CdMnAsCl (R3m)

The starting structure is that of CdTe (F-43m), with half of the Cd replaced by Mn and Te replaced by equal parts of As and Cl in one ordered arrangement.

Method
VASP relaxed the cell in PBE, with PBE PAW potentials (Cl, Mn_pv, As, Cd), a 500 eV cutoff, Gaussian smearing of 0.1 eV. A copy was also relaxed with the machine-learned potential PET-OMat-S.

Computing times, on virtual CPUs of a shared server
Method | k-points | One run
PBE (VASP) | 10×10×10 | 3 min on 4 CPUs
PET-OMat-S | n/a | under 1 s on 1 CPU
One run is the wall time to compute the 4-atom cell from scratch, at fixed geometry with those k-points, plus any analysis of its bands, orbitals and charges, which differs between methods.

The density of states is a broadened average over interpolated bands, and can be 20% or more from the value at the Fermi level itself. The formation energy's elemental references include antiferromagnetic fcc Mn. The Fermi velocity is from interpolated bands, which at times puts it 10 to 20% too low. Bulk CdMnAsCl was computed with parallel spins. At its relaxed geometry under PBE, one antiparallel start ends about 70 meV per magnetic atom lower, so the moment, gap and stability given are not the ground state's.

Structure
{"space_group": "R3m (No. 160, hexagonal axes)", "abc_angstrom": [4.256, 4.256, 21.16], "angles": [90, 90, 120], "sites": [["Cl", "3a", 0, 0, 0.3878], ["Mn", "3a", 0, 0, 0.5089], ["As", "3a", 0, 0, 0.8658], ["Cd", "3a", 0, 0, 0.9876]]}

Properties
Property | PBE | PET-OMat-S
Formation energy (eV/atom) | −0.235 | −0.295
Spin moment per atom (μB) | 1.15 | n/a
Volume per atom (Å³) | 27.66 | 27.74
Bulk modulus (GPa) | n/a | 32
Density of states at E_F (states/eV per atom) | 0.40 | n/a
Mean Fermi velocity (10⁵ m/s) | 2.7 | n/a

It has no band gap in PBE.

Stability
At 0 K, PET-OMat-S finds no imaginary vibration in a supercell of 16 atoms.